Relaxed structures: SrMoO4

In SrMoO4, one Mo atom in 4 was replaced by V or W. All runs used one cell of 24 atoms, in which the atoms and the lattice relaxed.

V substituting for Mo in SrMoO4 (I41/a), 1 in 4, spin-polarized, relaxed in PBE (VASP):
24
Lattice="-2.7181 -2.7189 6.1245 2.7181 2.7189 6.1245 -5.4413 5.4429 0" pbc="T T T"
Sr 0 0 0.02
O -1.375 0.718 2.116
O -4.066 4.725 2.116
Mo -2.709 0.018 3.063
Mo -2.732 5.424 3.063
O -3.434 1.335 4.017
O -2.008 4.108 4.017
O -2.023 -1.296 4.065
O -3.418 6.739 4.065
O -0.715 1.304 5.138
O -4.726 4.139 5.138
Mo 0 0 6.126
Sr -2.721 2.721 6.106
O -1.303 -0.714 7.116
O -4.167 0.713 7.06
O -1.274 4.73 7.06
O -4.139 6.157 7.116
O -1.286 2.027 8.178
O -4.155 3.416 8.178
Sr -2.718 0.032 9.186
Sr -2.723 5.411 9.186
O -2.009 1.45 11.306
O -3.432 3.993 11.306
V -2.721 2.721 12.245

W substituting for Mo in SrMoO4 (I41/a), 1 in 4, relaxed in PBE (VASP):
24
Lattice="-2.7383 -2.7384 6.0907 2.7383 2.7384 6.0907 -5.4764 5.4765 0" pbc="T T T"
W -2.738 2.738 0.002
O -1.448 0.741 2.057
O -4.029 4.736 2.057
O -2 -1.298 4.023
O -3.478 1.292 4.036
O -1.999 4.184 4.036
O -3.477 6.774 4.023
O -0.737 1.298 5.107
O -4.74 4.179 5.107
Mo 0 0 6.089
Sr -2.738 2.738 6.095
O -1.298 -0.737 7.071
O -4.164 0.742 7.086
O -1.313 4.735 7.086
O -4.178 6.213 7.071
O -1.3 2.001 8.156
O -4.177 3.476 8.156
Sr -2.735 -0.001 9.136
Mo -5.474 2.738 9.136
Mo -0.002 2.738 9.136
Sr -2.741 5.478 9.136
O -1.996 1.425 11.19
O -3.48 4.051 11.19
Sr 0 0 12.177
